Relaxed structures: Sc3Te2Se

A uniaxial stress strained Sc3Te2Se along [0001]. Positive strain is tensile. Indices refer to the conventional cell of the ordered crystal (P-3m1). The atoms and the rest of the lattice relaxed, so that the only stress is the imposed one.

Sc3Te2Se (P-3m1), relaxed in r2SCAN (our DFT code):
{"group": "P-3m1", "cell": {"a": 4.053, "c": 10.016}, "sites": [["Sc", "1a", 0, 0, 0], ["Sc", "2d", "1/3", "2/3", 0.3632], ["Se", "1b", 0, 0, 0.5], ["Te", "2d", "1/3", "2/3", 0.8236]]}

Sc3Te2Se (P-3m1), relaxed in rev-vdW-DF2 (VASP):
{"group": "P-3m1", "cell": {"a": 4.031, "c": 9.988}, "sites": [["Sc", "1a", 0, 0, 0], ["Sc", "2d", "1/3", "2/3", 0.3624], ["Se", "1b", 0, 0, 0.5], ["Te", "2d", "1/3", "2/3", 0.8231]]}

Sc3Te2Se (P-3m1), relaxed in vdW-DF3-opt2 (Quantum ESPRESSO):
{"group": "P-3m1", "cell": {"a": 4.027, "c": 9.948}, "sites": [["Sc", "1a", 0, 0, 0], ["Sc", "2d", "1/3", "2/3", 0.3615], ["Se", "1b", 0, 0, 0.5], ["Te", "2d", "1/3", "2/3", 0.8233]]}

Sc3Te2Se (P-3m1), relaxed in optB88-vdW (SIESTA):
{"group": "P-3m1", "cell": {"a": 4.076, "c": 10.041}, "sites": [["Sc", "1a", 0, 0, 0], ["Sc", "2d", "1/3", "2/3", 0.3622], ["Se", "1b", 0, 0, 0.5], ["Te", "2d", "1/3", "2/3", 0.8235]]}

Sc3Te2Se (P-3m1), -1.5% uniaxial strain along [0001], relaxed in r2SCAN (our DFT code):
{"group": "P-3m1", "cell": {"a": 4.076, "c": 9.863}, "sites": [["Sc", "1a", 0, 0, 0], ["Sc", "2d", "1/3", "2/3", 0.3631], ["Se", "1b", 0, 0, 0.5], ["Te", "2d", "1/3", "2/3", 0.8238]]}

Sc3Te2Se (P-3m1), -1.5% uniaxial strain along [0001], relaxed in PBEsol (our DFT code):
{"group": "P-3m1", "cell": {"a": 4.013, "c": 9.775}, "sites": [["Sc", "1a", 0, 0, 0], ["Sc", "2d", "1/3", "2/3", 0.3625], ["Se", "1b", 0, 0, 0.5], ["Te", "2d", "1/3", "2/3", 0.8231]]}

Sc3Te2Se (P-3m1), -1.5% uniaxial strain along [0001], relaxed in rev-vdW-DF2 (VASP):
{"group": "P-3m1", "cell": {"a": 4.055, "c": 9.836}, "sites": [["Sc", "1a", 0, 0, 0], ["Sc", "2d", "1/3", "2/3", 0.3625], ["Se", "1b", 0, 0, 0.5], ["Te", "2d", "1/3", "2/3", 0.8233]]}

Sc3Te2Se (P-3m1), -1.5% uniaxial strain along [0001], relaxed in HSE06 (our DFT code):
{"group": "P-3m1", "cell": {"a": 4.059, "c": 9.807}, "sites": [["Sc", "1a", 0, 0, 0], ["Sc", "2d", "1/3", "2/3", 0.3655], ["Se", "1b", 0, 0, 0.5], ["Te", "2d", "1/3", "2/3", 0.8238]]}

Sc3Te2Se (P-3m1), -3% uniaxial strain along [0001], relaxed in r2SCAN (our DFT code):
{"group": "P-3m1", "cell": {"a": 4.098, "c": 9.713}, "sites": [["Sc", "1a", 0, 0, 0], ["Sc", "2d", "1/3", "2/3", 0.3627], ["Se", "1b", 0, 0, 0.5], ["Te", "2d", "1/3", "2/3", 0.824]]}

Sc3Te2Se (P-3m1), -3% uniaxial strain along [0001], relaxed in PBEsol (our DFT code):
{"group": "P-3m1", "cell": {"a": 4.037, "c": 9.626}, "sites": [["Sc", "1a", 0, 0, 0], ["Sc", "2d", "1/3", "2/3", 0.3623], ["Se", "1b", 0, 0, 0.5], ["Te", "2d", "1/3", "2/3", 0.8233]]}

Sc3Te2Se (P-3m1), -3% uniaxial strain along [0001], relaxed in rev-vdW-DF2 (VASP):
{"group": "P-3m1", "cell": {"a": 4.078, "c": 9.687}, "sites": [["Sc", "1a", 0, 0, 0], ["Sc", "2d", "1/3", "2/3", 0.3622], ["Se", "1b", 0, 0, 0.5], ["Te", "2d", "1/3", "2/3", 0.8235]]}

Sc3Te2Se (P-3m1), -3% uniaxial strain along [0001], relaxed in HSE06 (our DFT code):
{"group": "P-3m1", "cell": {"a": 4.081, "c": 9.658}, "sites": [["Sc", "1a", 0, 0, 0], ["Sc", "2d", "1/3", "2/3", 0.365], ["Se", "1b", 0, 0, 0.5], ["Te", "2d", "1/3", "2/3", 0.824]]}

Sc3Te2Se (P-3m1), -4.5% uniaxial strain along [0001], relaxed in r2SCAN (our DFT code):
{"group": "P-3m1", "cell": {"a": 4.12, "c": 9.563}, "sites": [["Sc", "1a", 0, 0, 0], ["Sc", "2d", "1/3", "2/3", 0.3623], ["Se", "1b", 0, 0, 0.5], ["Te", "2d", "1/3", "2/3", 0.8242]]}

Sc3Te2Se (P-3m1), -4.5% uniaxial strain along [0001], relaxed in PBEsol (our DFT code):
{"group": "P-3m1", "cell": {"a": 4.06, "c": 9.477}, "sites": [["Sc", "1a", 0, 0, 0], ["Sc", "2d", "1/3", "2/3", 0.362], ["Se", "1b", 0, 0, 0.5], ["Te", "2d", "1/3", "2/3", 0.8236]]}

Sc3Te2Se (P-3m1), -4.5% uniaxial strain along [0001], relaxed in rev-vdW-DF2 (VASP):
{"group": "P-3m1", "cell": {"a": 4.102, "c": 9.537}, "sites": [["Sc", "1a", 0, 0, 0], ["Sc", "2d", "1/3", "2/3", 0.3619], ["Se", "1b", 0, 0, 0.5], ["Te", "2d", "1/3", "2/3", 0.8238]]}

Sc3Te2Se (P-3m1), -4.5% uniaxial strain along [0001], relaxed in vdW-DF3-opt2 (Quantum ESPRESSO):
{"group": "P-3m1", "cell": {"a": 4.097, "c": 9.5}, "sites": [["Sc", "1a", 0, 0, 0], ["Sc", "2d", "1/3", "2/3", 0.3613], ["Se", "1b", 0, 0, 0.5], ["Te", "2d", "1/3", "2/3", 0.8239]]}

Sc3Te2Se (P-3m1), -4.5% uniaxial strain along [0001], relaxed in HSE06 (our DFT code):
{"group": "P-3m1", "cell": {"a": 4.103, "c": 9.508}, "sites": [["Sc", "1a", 0, 0, 0], ["Sc", "2d", "1/3", "2/3", 0.3643], ["Se", "1b", 0, 0, 0.5], ["Te", "2d", "1/3", "2/3", 0.8241]]}

Sc3Te2Se (P-3m1), -4.5% uniaxial strain along [0001], relaxed in optB88-vdW (SIESTA):
{"group": "P-3m1", "cell": {"a": 4.147, "c": 9.586}, "sites": [["Sc", "1a", 0, 0, 0], ["Sc", "2d", "1/3", "2/3", 0.3619], ["Se", "1b", 0, 0, 0.5], ["Te", "2d", "1/3", "2/3", 0.8241]]}

Sc3Te2Se (P-3m1), -4.5% uniaxial strain along [0001], other dimensions held, relaxed in r2SCAN (our DFT code):
{"group": "P-3m1", "cell": {"a": 4.054, "c": 9.563}, "sites": [["Sc", "1a", 0, 0, 0], ["Sc", "2d", "1/3", "2/3", 0.3616], ["Se", "1b", 0, 0, 0.5], ["Te", "2d", "1/3", "2/3", 0.8239]]}

Sc3Te2Se (P-3m1), -4.5% uniaxial strain along [0001], other dimensions held, relaxed in PBEsol (our DFT code):
{"group": "P-3m1", "cell": {"a": 3.989, "c": 9.477}, "sites": [["Sc", "1a", 0, 0, 0], ["Sc", "2d", "1/3", "2/3", 0.3612], ["Se", "1b", 0, 0, 0.5], ["Te", "2d", "1/3", "2/3", 0.8234]]}

Sc3Te2Se (P-3m1), -4.5% uniaxial strain along [0001], other dimensions held, relaxed in rev-vdW-DF2 (VASP):
{"group": "P-3m1", "cell": {"a": 4.031, "c": 9.537}, "sites": [["Sc", "1a", 0, 0, 0], ["Sc", "2d", "1/3", "2/3", 0.3612], ["Se", "1b", 0, 0, 0.5], ["Te", "2d", "1/3", "2/3", 0.8236]]}

Sc3Te2Se (P-3m1), -4.5% uniaxial strain along [0001], other dimensions held, relaxed in HSE06 (our DFT code):
{"group": "P-3m1", "cell": {"a": 4.037, "c": 9.508}, "sites": [["Sc", "1a", 0, 0, 0], ["Sc", "2d", "1/3", "2/3", 0.3634], ["Se", "1b", 0, 0, 0.5], ["Te", "2d", "1/3", "2/3", 0.8239]]}
